Magnetic moments of NaNbV2O8 (Pmmn)

The starting structure is that of NaNb3O8 (Pmmn), with the Nb on one of its sites replaced by V.

VASP relaxed the atoms and the lattice in PBE+U, with PBE PAW potentials (O, Na_pv, V_pv, Nb_pv), a 520 eV cutoff, Gaussian smearing of 0.05 eV, U = 3.25 eV on V d and 6×3×2 k-points along the computed cell's own vectors. r2SCAN was run once at that geometry, with no U, from the same starting spins. The spins are collinear and spin–orbit coupling is left out, so no moment has an orbital part. An atom's moment is the part within a sphere round it, so the atoms' moments needn't add up to the cell's.

Computing times, on virtual CPUs of a shared Intel Xeon server
Method | k-points | Work | Runs | Total CPU time
PBE+U (VASP) | 6×3×2 | 1 cell of 24 atoms, relaxed | 4 | 2.2 h
r2SCAN (VASP) | 6×3×2 | 1 cell of 24 atoms, fixed geometry | 1 | 1.7 h
A total includes any relaxation, mostly from another method's geometry, and further runs for band edges, spin states, other properties or references, whose cells and meshes can differ.

The PBE+U formation energy is against the pure elements, each relaxed by the same method but with no U on V. It includes the fitted corrections of Wang et al. (2021) that the Materials Project uses: −0.687 eV for each O and −1.700 eV for each V. In a test on known compounds, such values lay typically 0.05 eV per atom from measured enthalpies, and over 0.18 in one case of ten. It doesn't show whether the crystal is stable against other compounds.

The crystal is orthorhombic (Pmmn). Its 24-atom cell in fractional coordinates:
a, b, c = 3.699, 8.562, 10.162 Å; α, β, γ = 90°, 90°, 90°
O 0.5 0.6841 0.1288
O 0 0.1638 0.6007
O 0.5 0.3374 0.7047
O 0 0.8362 0.6007
O 0 0.5 0.5829
O 0 0.5 0.842
O 0.5 0.6638 0.3993
O 0.5 0.3159 0.1288
O 0.5 0.3362 0.3993
O 0.5 0 0.158
O 0.5 0 0.4171
O 0 0.1841 0.8712
O 0.5 0.6626 0.7047
O 0 0.8374 0.2953
O 0 0.8159 0.8712
O 0 0.1626 0.2953
Na 0.5 0 0.9289
Na 0 0.5 0.0711
V 0.5 0.8118 0.2505
V 0 0.3118 0.7495
V 0 0.6882 0.7495
V 0.5 0.1882 0.2505
Nb 0 0 0.4846
Nb 0.5 0.5 0.5154

Spin moments in μB, in the same order of atoms:
PBE+U: 0.00 0.00 0.00 0.00 0.00 0.00 0.00 0.00 0.00 0.00 0.00 0.00 0.00 0.00 0.00 0.00 0.00 0.00 0.00 0.00 0.00 0.00 0.00 0.00
r2SCAN: 0.00 0.00 0.00 0.00 0.00 0.00 0.00 0.00 0.00 0.00 0.00 0.00 0.00 0.00 0.00 0.00 0.00 0.00 0.00 0.00 0.00 0.00 0.00 0.00

Property | Method and value
Net spin moment of the 24-atom cell | PBE+U gives 0.00 μB, r2SCAN gives 0.00 μB
Formation energy | PBE+U gives −2.534 eV/atom
Volume | PBE+U gives 13.41 Å³ per atom

In PBE+U the state given has no atom with a moment of 0.1 μB or more, and a gap at the computed k-points. Its spins started with sizes of 3 μB on V and 0.6 μB on Nb. The crystal was first relaxed from a start with parallel spins, and two other patterns of signs were then tried at that geometry. Both ended with much the same moments as the first. An order that wasn't tried may lie lower. The relaxation kept the symmetry of the atoms and their starting spins. Any distortions of under 0.02 Å were then averaged out.